Crystal record: MgFe3O4 (Pm-3m)

MgFe3O4 was derived from FeO (R-3m) by replacing 25% of the Fe by Mg in an ordered pattern.

We optimised the atoms and lattice with plane-wave r2SCAN in VASP, keeping the symmetry. For comparison we relaxed it with PBEsol (VASP) and the machine-learned potential SevenNet-l3i5.

Computing times, on virtual CPUs of a shared Intel Xeon server
Method | k-points | One run
r2SCAN (VASP) | 9×9×9 | not given
r2SCAN (GPAW) | 9×9×9 | 4.5 min on 6 CPUs
PBEsol (VASP) | 9×9×9 | not given
LAK (VASP) | 9×9×9 | not given
mBEEF (VASP) | 9×9×9 | not given
SevenNet-l3i5 | n/a | under 1 s on 1 CPU
PBEsol+DMFT (w2dynamics) | 16×16×16 | not given
One run is the wall time to compute the 8-atom cell from scratch, at fixed geometry with those k-points, plus any analysis of its bands, orbitals and charges, which differs between methods. DMFT's k-points and times are for primitive cells, which can have fewer atoms, and one run covers its bands and all the iterations of its loop.

r2SCAN often misses the gap of magnetic compounds like this one. Bulk MgFe3O4 was computed with parallel spins. At its relaxed geometry under PBEsol, the lower of two antiparallel starts ends within 15 meV per magnetic atom, so the true order is left open.

The crystal is cubic (Pm-3m). Its primitive cell in JSON:
{"lattice_angstrom": [[-3.011, 1.7384, -2.4585], [0.0, 3.4769, 2.4585], [3.011, 1.7384, -2.4585]], "species": ["O", "O", "O", "O", "Mg", "Fe", "Fe", "Fe"], "fractional": [[0.5, 0.5, 0.5], [0.5, 0.0, 0.0], [0.0, 0.5, 0.0], [0.0, 0.0, 0.5], [0.0, 0.0, 0.0], [0.0, 0.5, 0.5], [0.5, 0.0, 0.5], [0.5, 0.5, 0.0]]}

At 0 K, SevenNet-l3i5 finds it unstable, with imaginary vibration at the zone centre (down to 28i cm⁻¹). Its r2SCAN energy of mixing from FeO and MgO in the Fm-3m structure is +38 meV/atom.

Method | Formation energy (eV/atom) | Spin moment per atom (μB) | Volume per atom (Å³) | Bulk modulus (GPa)
r2SCAN | −1.673 | 1.50 | 9.65 | n/a
PBEsol | −1.353 | 1.50 | 9.56 | 191
SevenNet-l3i5 | n/a | n/a | 10.06 | n/a

It has no band gap in r2SCAN, and the states at the Fermi level are mainly Fe d. The hybrid HSE06 in the program VASP has no result, as it failed a test of convergence. Dynamical mean-field theory (PBEsol+DMFT in w2dynamics; U = 7.2 eV and J = 0.82 eV on Fe d; a static U of 8 eV on O p) describes the paramagnet at 600 K. Such results depend on U and J, and a gap is typically 0.6 eV off. The paramagnet is an insulator, whose gap is set by a wide band with few states. It has a gap of about 3.3 eV and unscreened d moments of up to 3.8 μB.